Magnetic moments of SmYFe17 (R3m)

The starting structure is Materials Project mp-1219026.

VASP relaxed the atoms and the lattice in PBE, with PBE PAW potentials (Fe_pv, Y_sv, Sm_3), a 520 eV cutoff, Gaussian smearing of 0.1 eV and 4×4×4 k-points along the computed cell's own vectors. The spins are collinear and spin–orbit coupling is left out, so no moment has an orbital part. An atom's moment is the part within a sphere round it, so the atoms' moments needn't add up to the cell's. In a test, such moments on V to Ni lay typically 0.2 to 0.4 μB from measured ordered moments.

Computing times, on virtual CPUs of a shared Intel Xeon server
Method | k-points | Work | Runs | Total CPU time
PBE (VASP) | 4×4×4 | 1 cell of 19 atoms, relaxed | 2 | 77 min
A total includes any relaxation, mostly from another method's geometry, and further runs for band edges, spin states, other properties or references, whose cells and meshes can differ.

The 4f electrons of Sm are frozen in the core, as in Sm³⁺, so no computed moment includes theirs. By Hund's rules the free ion has 0.71 μB, from spin and orbit together, and a crystal's field can lower that. The PBE formation energy is against the pure elements, each relaxed by the same method, and has no fitted corrections. In a test on known compounds, such values lay typically 0.05 eV per atom from measured enthalpies, and over 0.18 in one case of ten. It doesn't show whether the crystal is stable against other compounds.

The crystal is trigonal (R3m). Its 19-atom cell in fractional coordinates:
a, b, c = 6.414, 6.414, 6.414 Å; α, β, γ = 82.73°, 82.73°, 82.73°
Fe 0.0005 0.0005 0.4996
Fe 0.0005 0.4996 0.0005
Fe 0.4996 0.0005 0.0005
Fe 0.2939 0.7056 0.0007
Fe 0.7056 0.0007 0.2939
Fe 0.0007 0.2939 0.7056
Fe 0.2939 0.0007 0.7056
Fe 0.0007 0.7056 0.2939
Fe 0.7056 0.2939 0.0007
Fe 0.904 0.904 0.904
Fe 0.0965 0.0965 0.0965
Fe 0.342 0.342 0.8431
Fe 0.342 0.8431 0.342
Fe 0.8431 0.342 0.342
Fe 0.6575 0.6575 0.1575
Fe 0.6575 0.1575 0.6575
Fe 0.1575 0.6575 0.6575
Y 0.34 0.34 0.34
Sm 0.659 0.659 0.659

Spin moments in μB, without the 4f electrons of Sm, in the same order of atoms:
PBE: 2.12 2.12 2.12 2.48 2.48 2.48 2.48 2.48 2.48 2.67 2.66 2.30 2.30 2.30 2.31 2.31 2.31 −0.38 −0.28

Property | Method and value
Net spin moment of the 19-atom cell, without the 4f electrons of Sm | PBE gives 38.90 μB
Formation energy | PBE gives 0.008 eV/atom
Volume | PBE gives 13.58 Å³ per atom

In PBE the state given has antiparallel spins that don't cancel, and no gap or one of under 0.1 eV. Its spins started with sizes of 3 μB on Fe. The crystal was relaxed from a start with parallel spins. No other order was tried, so the true one is left open. The relaxation kept the symmetry of the atoms and their starting spins. Any distortions of under 0.02 Å were then averaged out.